V2MoS4Se2 (P3m1)

The starting structure is a calculated one from the Alexandria database (agm004562619).

VASP relaxed the cell in rev-vdW-DF2, with PBE PAW potentials (S, V_sv, Se, Mo_sv), a 500 eV cutoff, Gaussian smearing of 0.1 eV. That geometry also served for the hybrid HSE06 (VASP) and OFR2 (VASP).

Computing times, on virtual CPUs of a shared Intel Xeon server
Method | k-points | One run
rev-vdW-DF2 (VASP) | 12×12×2 | not given
OFR2 (VASP) | 12×12×2 | not given
r2SCAN+rVV10 (VASP) | 12×12×2 | not given
HSE06 (VASP) | 12×12×2 | not given
PBEsol+DMFT (w2dynamics) | 12×12×2 | 16 min on 8 CPUs
One run is the wall time to compute the 9-atom cell from scratch, at fixed geometry with those k-points, plus any analysis of its bands, orbitals and charges, which differs between methods. HSE06 (VASP) takes its exact exchange from every second k-point along each axis. DMFT's k-points and times are for primitive cells, which can have fewer atoms, and one run covers its bands and all the iterations of its loop.

A machine-learned potential finds that this structure, once disturbed, distorts and gains at least 12 meV per atom. The formation energy's elemental references include the S8 molecule. HSE06 tends to make a metal's bands too wide and its moments too large, so a GGA is often nearer to measurement. OFR2 is an orbital-free form of r2SCAN, made for metals, which takes the density's Laplacian in place of the kinetic energy density. The density of states is a broadened average over interpolated bands, and can be 20% or more from the value at the Fermi level itself. The spins were started parallel, and another order may lie lower.

{"space_group": "P3m1 (No. 156)", "abc_angstrom": [3.211, 3.211, 18.893], "angles": [90, 90, 120], "sites": [["S", "1a", 0, 0, 0.2373], ["S", "1a", 0, 0, 0.3928], ["S", "1b", 0.3333, 0.6667, 0.0805], ["S", "1b", 0.3333, 0.6667, 0.9248], ["V", "1a", 0, 0, 0.0029], ["V", "1b", 0.3333, 0.6667, 0.3149], ["Se", "1b", 0.3333, 0.6667, 0.5529], ["Se", "1b", 0.3333, 0.6667, 0.734], ["Mo", "1a", 0, 0, 0.6434]]}

Formation energy (eV/atom): rev-vdW-DF2 gives −0.903
Spin moment per atom (μB): rev-vdW-DF2 gives 0.16, HSE06 gives 0.23, OFR2 gives 0.20
Volume per atom (Å³): rev-vdW-DF2 gives 18.74
Density of states at E_F (states/eV per atom): rev-vdW-DF2 gives 0.49, HSE06 gives 0.06, OFR2 gives 0.28

It has no band gap in rev-vdW-DF2, and the states at the Fermi level are mainly V d. It has none in HSE06 either. Dynamical mean-field theory (PBEsol+DMFT in w2dynamics; U = 4.9 eV and J = 0.64 eV on V d; a static U of 3 eV on S p and 3 eV on Se p) describes the paramagnet at 600 K. Such results depend on U and J, and some true Mott insulators stay metals. The paramagnet is a metal whose quasiparticles are damped, so its mass enhancement is rough. It has a mass enhancement of 1.5 and no large unscreened d moment.